Relaxed structures: NiGe2

One point defect at a time was put into NiGe2: Ge vacancy; H interstitial. The perfect cell has 24 atoms. Its lattice was held, and the atoms relaxed.

A neutral Ge vacancy in NiGe2 (Fm-3m), 24-atom cell, relaxed in r2SCAN (VASP):
{"group": "F-43m", "cell": {"a": 11.357}, "sites": [["Ge", "4b", 0, 0, 0.5], ["Ge", "4c", 0.25, 0.25, 0.25], ["Ge", "4d", 0.25, 0.25, 0.75], ["Ge", "24f", 0, 0, 0.2414], ["Ge", "24g", 0.0007, 0.25, 0.75], ["Ni", "16e", 0.123, 0.123, 0.623], ["Ni", "16e", 0.1276, 0.1276, 0.1276]]}

A neutral Ge vacancy in NiGe2 (Fm-3m), 24-atom cell, relaxed in PBEsol (VASP):
{"group": "F-43m", "cell": {"a": 11.338}, "sites": [["Ge", "4b", 0, 0, 0.5], ["Ge", "4c", 0.25, 0.25, 0.25], ["Ge", "4d", 0.25, 0.25, 0.75], ["Ge", "24f", 0, 0, 0.241], ["Ge", "24g", 0.0008, 0.25, 0.75], ["Ni", "16e", 0.123, 0.123, 0.623], ["Ni", "16e", 0.1277, 0.1277, 0.1277]]}

A neutral H interstitial in NiGe2 (Fm-3m), 24-atom cell, relaxed in r2SCAN (VASP):
{"group": "I4mm", "cell": {"a": 8.031, "c": 11.357}, "sites": [["Ge", "8d", 0, 0.2453, 0.6284], ["Ge", "8d", 0, 0.2476, 0.8835], ["Ge", "8d", 0, 0.2505, 0.1331], ["Ge", "8d", 0, 0.2655, 0.3778], ["H", "2a", 0, 0, 0.3608], ["Ni", "2a", 0, 0, 0.0094], ["Ni", "2a", 0, 0, 0.4908], ["Ni", "4b", 0, 0.5, 0.0115], ["Ni", "8c", 0.2463, 0.2463, 0.7562]]}

A neutral H interstitial in NiGe2 (Fm-3m), 24-atom cell, relaxed in PBEsol (VASP):
{"group": "I4mm", "cell": {"a": 8.017, "c": 11.338}, "sites": [["Ge", "8d", 0, 0.2456, 0.6285], ["Ge", "8d", 0, 0.2474, 0.8836], ["Ge", "8d", 0, 0.2507, 0.1332], ["Ge", "8d", 0, 0.2649, 0.3777], ["H", "2a", 0, 0, 0.3595], ["Ni", "2a", 0, 0, 0.0101], ["Ni", "2a", 0, 0, 0.4915], ["Ni", "4b", 0, 0.5, 0.0112], ["Ni", "8c", 0.2463, 0.2463, 0.7561]]}
